Relaxed structures: ZrS

In ZrS, one S atom in 16 was replaced by N, O or Cl. All runs used one cell of 32 atoms, in which the atoms and the lattice relaxed.

ZrS (P4/nmm), relaxed in r2SCAN+D3(BJ):
{"group": "P4/nmm", "origin": 2, "cell": {"a": 3.584, "c": 5.505}, "sites": [["S", "2c", 0.25, 0.25, 0.7006], ["Zr", "2c", 0.25, 0.25, 0.187]]}

N substituting for S in ZrS (P4/nmm), 1 in 16, relaxed in r2SCAN:
{"group": "I4mm", "cell": {"a": 10.153, "c": 10.993}, "sites": [["N", "2a", 0, 0, 0.2407], ["S", "2a", 0, 0, 0.7142], ["S", "4b", 0, 0.5, 0.2321], ["S", "8c", 0.2495, 0.2495, 0.7254], ["S", "8d", 0, 0.2495, 0.517], ["S", "8d", 0, 0.2543, 0.0254], ["Zr", "2a", 0, 0, 0.035], ["Zr", "2a", 0, 0, 0.4563], ["Zr", "4b", 0, 0.5, 0.4681], ["Zr", "8c", 0.2463, 0.2463, 0.9663], ["Zr", "8d", 0, 0.2275, 0.2706], ["Zr", "8d", 0, 0.2437, 0.7837]]}

N substituting for S in ZrS (P4/nmm), 1 in 16, relaxed in PBEsol:
{"group": "I4mm", "cell": {"a": 10.067, "c": 10.759}, "sites": [["N", "2a", 0, 0, 0.2457], ["S", "2a", 0, 0, 0.7141], ["S", "4b", 0, 0.5, 0.2299], ["S", "8c", 0.2492, 0.2492, 0.725], ["S", "8d", 0, 0.249, 0.5187], ["S", "8d", 0, 0.2539, 0.0238], ["Zr", "2a", 0, 0, 0.0365], ["Zr", "2a", 0, 0, 0.4589], ["Zr", "4b", 0, 0.5, 0.4697], ["Zr", "8c", 0.2475, 0.2475, 0.9683], ["Zr", "8d", 0, 0.2283, 0.2692], ["Zr", "8d", 0, 0.2434, 0.7815]]}

N substituting for S in ZrS (P4/nmm), 1 in 16, relaxed in r2SCAN+D3(BJ):
{"group": "I4mm", "cell": {"a": 10.109, "c": 10.901}, "sites": [["N", "2a", 0, 0, 0.24], ["S", "2a", 0, 0, 0.7147], ["S", "4b", 0, 0.5, 0.231], ["S", "8c", 0.2494, 0.2494, 0.7249], ["S", "8d", 0, 0.2493, 0.5183], ["S", "8d", 0, 0.2543, 0.0254], ["Zr", "2a", 0, 0, 0.0323], ["Zr", "2a", 0, 0, 0.4572], ["Zr", "4b", 0, 0.5, 0.4686], ["Zr", "8c", 0.2465, 0.2465, 0.9668], ["Zr", "8d", 0, 0.2275, 0.2705], ["Zr", "8d", 0, 0.2442, 0.7832]]}

O substituting for S in ZrS (P4/nmm), 1 in 16, relaxed in r2SCAN:
{"group": "I4mm", "cell": {"a": 10.102, "c": 11.115}, "sites": [["O", "2a", 0, 0, 0.2599], ["S", "2a", 0, 0, 0.726], ["S", "4b", 0, 0.5, 0.2294], ["S", "8c", 0.2493, 0.2493, 0.2234], ["S", "8d", 0, 0.2474, 0.0266], ["S", "8d", 0, 0.2502, 0.5241], ["Zr", "2a", 0, 0, 0.4661], ["Zr", "2a", 0, 0, 0.9613], ["Zr", "4b", 0, 0.5, 0.4672], ["Zr", "8c", 0.2496, 0.2496, 0.4646], ["Zr", "8d", 0, 0.234, 0.2785], ["Zr", "8d", 0, 0.2497, 0.7811]]}

O substituting for S in ZrS (P4/nmm), 1 in 16, relaxed in PBEsol:
{"group": "I4mm", "cell": {"a": 10.042, "c": 10.809}, "sites": [["O", "2a", 0, 0, 0.26], ["S", "2a", 0, 0, 0.7284], ["S", "4b", 0, 0.5, 0.2294], ["S", "8c", 0.2494, 0.2494, 0.2236], ["S", "8d", 0, 0.2484, 0.0249], ["S", "8d", 0, 0.25, 0.5234], ["Zr", "2a", 0, 0, 0.469], ["Zr", "2a", 0, 0, 0.9664], ["Zr", "4b", 0, 0.5, 0.4705], ["Zr", "8c", 0.2496, 0.2496, 0.4676], ["Zr", "8d", 0, 0.2327, 0.276], ["Zr", "8d", 0, 0.2484, 0.7787]]}

O substituting for S in ZrS (P4/nmm), 1 in 16, relaxed in r2SCAN+D3(BJ):
{"group": "I4mm", "cell": {"a": 10.064, "c": 11.006}, "sites": [["O", "2a", 0, 0, 0.2572], ["S", "2a", 0, 0, 0.7263], ["S", "4b", 0, 0.5, 0.2287], ["S", "8c", 0.2494, 0.2494, 0.2228], ["S", "8d", 0, 0.2476, 0.0269], ["S", "8d", 0, 0.25, 0.5246], ["Zr", "2a", 0, 0, 0.466], ["Zr", "2a", 0, 0, 0.9633], ["Zr", "4b", 0, 0.5, 0.4684], ["Zr", "8c", 0.2496, 0.2496, 0.4655], ["Zr", "8d", 0, 0.2342, 0.2778], ["Zr", "8d", 0, 0.2497, 0.7808]]}

Cl substituting for S in ZrS (P4/nmm), 1 in 16, relaxed in r2SCAN:
{"group": "I4mm", "cell": {"a": 10.163, "c": 11.204}, "sites": [["Cl", "2a", 0, 0, 0.2148], ["S", "2a", 0, 0, 0.7197], ["S", "4b", 0, 0.5, 0.2258], ["S", "8c", 0.2481, 0.2481, 0.2258], ["S", "8d", 0, 0.248, 0.0234], ["S", "8d", 0, 0.2519, 0.5281], ["Zr", "2a", 0, 0, 0.4746], ["Zr", "2a", 0, 0, 0.9567], ["Zr", "4b", 0, 0.5, 0.468], ["Zr", "8c", 0.2463, 0.2463, 0.4672], ["Zr", "8d", 0, 0.2485, 0.7803], ["Zr", "8d", 0, 0.259, 0.2867]]}

Cl substituting for S in ZrS (P4/nmm), 1 in 16, relaxed in PBEsol:
{"group": "I4mm", "cell": {"a": 10.111, "c": 10.848}, "sites": [["Cl", "2a", 0, 0, 0.2179], ["S", "2a", 0, 0, 0.7224], ["S", "4b", 0, 0.5, 0.2261], ["S", "8c", 0.2483, 0.2483, 0.2267], ["S", "8d", 0, 0.2474, 0.0236], ["S", "8d", 0, 0.2505, 0.5254], ["Zr", "2a", 0, 0, 0.4739], ["Zr", "2a", 0, 0, 0.9606], ["Zr", "4b", 0, 0.5, 0.4732], ["Zr", "8c", 0.2484, 0.2484, 0.4708], ["Zr", "8d", 0, 0.2518, 0.7778], ["Zr", "8d", 0, 0.2596, 0.2824]]}

Cl substituting for S in ZrS (P4/nmm), 1 in 16, relaxed in r2SCAN+D3(BJ):
{"group": "I4mm", "cell": {"a": 10.125, "c": 11.083}, "sites": [["Cl", "2a", 0, 0, 0.2163], ["S", "2a", 0, 0, 0.7201], ["S", "4b", 0, 0.5, 0.225], ["S", "8c", 0.2483, 0.2483, 0.2252], ["S", "8d", 0, 0.2477, 0.0245], ["S", "8d", 0, 0.2513, 0.5279], ["Zr", "2a", 0, 0, 0.4731], ["Zr", "2a", 0, 0, 0.9578], ["Zr", "4b", 0, 0.5, 0.4692], ["Zr", "8c", 0.247, 0.247, 0.4679], ["Zr", "8d", 0, 0.2493, 0.7801], ["Zr", "8d", 0, 0.2588, 0.2853]]}
